Relaxed structures: Mo3TlSe3

Films of Mo3TlSe3 with (0001) faces were cut to different thicknesses. Each has the bulk's composition, and bare surfaces. Indices refer to the conventional cell of the ordered crystal (P63/m). The in-plane lattice was held at the bulk's, and all atoms relaxed.

Mo3TlSe3 (P63/m), relaxed in PBEsol (VASP):
{"group": "P6_3/m", "cell": {"a": 8.895, "c": 4.473}, "sites": [["Mo", "6h", 0.0328, 0.1856, 0.75], ["Se", "6h", 0.0669, 0.3667, 0.25], ["Tl", "2d", "1/3", "2/3", 0.75]]}

The (0001) surface of Mo3TlSe3 (P63/m), 4.5 Å film, relaxed in PBEsol (VASP):
14
Lattice="8.8952 0 0 -4.4476 7.7035 0 0 0 15.2369" pbc="T T F"
Se 6.38 1.431 6.432
Se 2.497 1.463 6.432
Se 4.466 4.809 6.432
Mo -0.01 1.505 6.585
Mo 3.149 6.943 6.585
Mo -3.139 6.959 6.585
Tl 0 5.136 6.726
Tl 4.448 2.568 8.51
Mo 7.587 0.744 8.652
Mo 1.298 0.761 8.652
Mo 4.457 6.199 8.652
Se -0.018 2.894 8.805
Se 1.95 6.241 8.805
Se -1.932 6.272 8.805

The (0001) surface of Mo3TlSe3 (P63/m), 6.7 Å film, relaxed in PBEsol (VASP):
21
Lattice="8.8952 0 0 -4.4476 7.7035 0 0 0 17.4738" pbc="T T F"
Se 5.966 0.421 6.48
Se 1.829 2.327 6.48
Se 5.548 4.956 6.48
Mo -0.537 1.313 6.562
Mo 3.579 6.581 6.562
Mo -3.042 7.512 6.562
Tl 0 5.136 6.689
Mo 7.323 0.228 8.737
Mo 0.984 1.248 8.737
Tl 4.448 2.568 8.737
Se -1.086 2.788 8.737
Se 2.576 5.369 8.737
Mo 5.036 6.227 8.737
Se -1.49 7.25 8.737
Tl 0 5.136 10.785
Mo -0.537 1.313 10.912
Mo 3.579 6.581 10.912
Mo -3.042 7.512 10.912
Se 5.966 0.421 10.993
Se 1.829 2.327 10.993
Se 5.548 4.956 10.993

The (0001) surface of Mo3TlSe3 (P63/m), 8.9 Å film, relaxed in PBEsol (VASP):
28
Lattice="8.8952 0 0 -4.4476 7.7035 0 0 0 19.7107" pbc="T T F"
Se 5.98 0.444 6.455
Se 1.842 2.302 6.455
Se 5.521 4.957 6.455
Mo -0.54 1.341 6.584
Mo 3.556 6.565 6.584
Mo -3.016 7.501 6.584
Tl 0 5.136 6.757
Tl 4.448 2.568 8.426
Mo 7.351 0.251 8.706
Mo 0.99 1.212 8.706
Se -1.046 2.806 8.75
Se 2.541 5.394 8.75
Mo 5.002 6.241 8.706
Se -1.495 7.207 8.75
Se 5.942 0.497 10.961
Mo -0.555 1.463 11.005
Se 1.907 2.309 10.961
Se 5.494 4.898 10.961
Mo 3.458 6.492 11.005
Mo -2.903 7.453 11.005
Tl 0 5.136 11.284
Tl 4.448 2.568 12.953
Mo 7.464 0.203 13.126
Mo 0.891 1.138 13.126
Mo 4.987 6.363 13.126
Se -1.073 2.746 13.256
Se 2.606 5.401 13.256
Se -1.533 7.26 13.256

The (0001) surface of Mo3TlSe3 (P63/m), 11.2 Å film, relaxed in PBEsol (VASP):
35
Lattice="8.8952 0 0 -4.4476 7.7035 0 0 0 21.9476" pbc="T T F"
Se 5.983 0.484 6.474
Se 1.875 2.28 6.474
Se 5.484 4.94 6.474
Mo -0.511 1.331 6.568
Mo 3.55 6.595 6.568
Mo -3.039 7.48 6.568
Tl 0 5.136 6.681
Tl 4.448 2.568 8.5
Mo 7.356 0.264 8.726
Mo 0.999 1.201 8.726
Mo 4.988 6.238 8.726
Se -1.02 2.822 8.754
Se 2.513 5.409 8.754
Se -1.494 7.175 8.754
Se 5.922 0.54 10.974
Mo -0.519 1.432 10.974
Se 1.954 2.305 10.974
Se 5.467 4.859 10.974
Tl 0 5.136 10.974
Mo 3.467 6.538 10.974
Mo -2.948 7.437 10.974
Mo 7.356 0.264 13.222
Mo 0.999 1.201 13.222
Se -1.02 2.822 13.194
Se 2.513 5.409 13.194
Mo 4.988 6.238 13.222
Se -1.494 7.175 13.194
Tl 4.448 2.568 13.447
Tl 0 5.136 15.267
Mo -0.511 1.331 15.379
Mo 3.55 6.595 15.379
Mo -3.039 7.48 15.379
Se 5.983 0.484 15.473
Se 1.875 2.28 15.473
Se 5.484 4.94 15.473
